Relaxed structures: Y2CSe

In Y2CSe, one Se atom in 8 was replaced by Cl or Sb. All runs used one cell of 32 atoms, in which the atoms and the lattice relaxed.

Y2CSe (P63/mmc), relaxed in r2SCAN+rVV10:
{"group": "P6_3/mmc", "cell": {"a": 3.754, "c": 13.213}, "sites": [["C", "2a", 0, 0, 0], ["Se", "2d", "1/3", "2/3", 0.75], ["Y", "4f", "1/3", "2/3", 0.1005]]}

Cl substituting for Se in Y2CSe (P63/mmc), 1 in 8, relaxed in r2SCAN:
{"group": "P-6m2", "cell": {"a": 7.502, "c": 13.272}, "sites": [["C", "2h", "1/3", "2/3", 0.249], ["C", "6n", 0.332, 0.166, 0.2489], ["Cl", "1a", 0, 0, 0], ["Se", "1f", "2/3", "1/3", 0.5], ["Se", "3j", 0.0009, 0.5004, 0], ["Se", "3k", 0.1668, 0.3336, 0.5], ["Y", "2g", 0, 0, 0.3506], ["Y", "2i", "2/3", "1/3", 0.1497], ["Y", "6n", 0.1686, 0.3373, 0.1525], ["Y", "6n", 0.5004, 0.0008, 0.3512]]}

Cl substituting for Se in Y2CSe (P63/mmc), 1 in 8, relaxed in PBEsol:
{"group": "P-6m2", "cell": {"a": 7.414, "c": 13.139}, "sites": [["C", "2h", "1/3", "2/3", 0.2488], ["C", "6n", 0.332, 0.166, 0.2488], ["Cl", "1a", 0, 0, 0], ["Se", "1f", "2/3", "1/3", 0.5], ["Se", "3j", 0.0009, 0.5004, 0], ["Se", "3k", 0.1669, 0.3337, 0.5], ["Y", "2g", 0, 0, 0.351], ["Y", "2i", "2/3", "1/3", 0.1493], ["Y", "6n", 0.1683, 0.3366, 0.1518], ["Y", "6n", 0.5003, 0.0006, 0.3513]]}

Cl substituting for Se in Y2CSe (P63/mmc), 1 in 8, relaxed in r2SCAN+rVV10:
{"group": "P-6m2", "cell": {"a": 7.478, "c": 13.231}, "sites": [["C", "2h", "1/3", "2/3", 0.249], ["C", "6n", 0.332, 0.166, 0.2488], ["Cl", "1a", 0, 0, 0], ["Se", "1f", "2/3", "1/3", 0.5], ["Se", "3j", 0.0009, 0.5004, 0], ["Se", "3k", 0.1668, 0.3336, 0.5], ["Y", "2g", 0, 0, 0.3507], ["Y", "2i", "2/3", "1/3", 0.1496], ["Y", "6n", 0.1685, 0.337, 0.1522], ["Y", "6n", 0.5004, 0.0007, 0.3513]]}

Cl substituting for Se in Y2CSe (P63/mmc), 1 in 8, relaxed in HSE06:
{"group": "P-6m2", "cell": {"a": 7.481, "c": 13.241}, "sites": [["C", "2h", "1/3", "2/3", 0.2491], ["C", "6n", 0.3321, 0.166, 0.2489], ["Cl", "1a", 0, 0, 0], ["Se", "1f", "2/3", "1/3", 0.5], ["Se", "3j", 0.0017, 0.5009, 0], ["Se", "3k", 0.1673, 0.3345, 0.5], ["Y", "2g", 0, 0, 0.3508], ["Y", "2i", "2/3", "1/3", 0.1497], ["Y", "6n", 0.1688, 0.3376, 0.153], ["Y", "6n", 0.5003, 0.0006, 0.3509]]}

Sb substituting for Se in Y2CSe (P63/mmc), 1 in 8, relaxed in r2SCAN:
{"group": "P-6m2", "cell": {"a": 7.538, "c": 13.399}, "sites": [["C", "2h", "1/3", "2/3", 0.2524], ["C", "6n", 0.3362, 0.1681, 0.2531], ["Sb", "1a", 0, 0, 0], ["Se", "1f", "2/3", "1/3", 0.5], ["Se", "3j", 0.0011, 0.5006, 0], ["Se", "3k", 0.1664, 0.3328, 0.5], ["Y", "2g", 0, 0, 0.3509], ["Y", "2i", "2/3", "1/3", 0.1515], ["Y", "6n", 0.1692, 0.3384, 0.1538], ["Y", "6n", 0.5012, 0.0025, 0.3524]]}

Sb substituting for Se in Y2CSe (P63/mmc), 1 in 8, relaxed in PBEsol:
{"group": "P-6m2", "cell": {"a": 7.441, "c": 13.287}, "sites": [["C", "2h", "1/3", "2/3", 0.2529], ["C", "6n", 0.336, 0.168, 0.253], ["Sb", "1a", 0, 0, 0], ["Se", "1f", "2/3", "1/3", 0.5], ["Se", "3j", 0.0016, 0.5008, 0], ["Se", "3k", 0.1663, 0.3327, 0.5], ["Y", "2g", 0, 0, 0.3513], ["Y", "2i", "2/3", "1/3", 0.1513], ["Y", "6n", 0.1694, 0.3388, 0.1541], ["Y", "6n", 0.5012, 0.0023, 0.3529]]}

Sb substituting for Se in Y2CSe (P63/mmc), 1 in 8, relaxed in r2SCAN+rVV10:
{"group": "P-6m2", "cell": {"a": 7.514, "c": 13.36}, "sites": [["C", "2h", "1/3", "2/3", 0.2526], ["C", "6n", 0.3361, 0.1681, 0.2531], ["Sb", "1a", 0, 0, 0], ["Se", "1f", "2/3", "1/3", 0.5], ["Se", "3j", 0.0012, 0.5006, 0], ["Se", "3k", 0.1664, 0.3328, 0.5], ["Y", "2g", 0, 0, 0.351], ["Y", "2i", "2/3", "1/3", 0.1513], ["Y", "6n", 0.1692, 0.3385, 0.1537], ["Y", "6n", 0.5012, 0.0024, 0.3525]]}

Sb substituting for Se in Y2CSe (P63/mmc), 1 in 8, relaxed in HSE06:
{"group": "P-6m2", "cell": {"a": 7.514, "c": 13.376}, "sites": [["C", "2h", "1/3", "2/3", 0.2521], ["C", "6n", 0.3362, 0.1681, 0.2533], ["Sb", "1a", 0, 0, 0], ["Se", "1f", "2/3", "1/3", 0.5], ["Se", "3j", 0.0007, 0.5003, 0], ["Se", "3k", 0.1664, 0.3329, 0.5], ["Y", "2g", 0, 0, 0.3506], ["Y", "2i", "2/3", "1/3", 0.1518], ["Y", "6n", 0.1692, 0.3384, 0.1541], ["Y", "6n", 0.5013, 0.0026, 0.352]]}
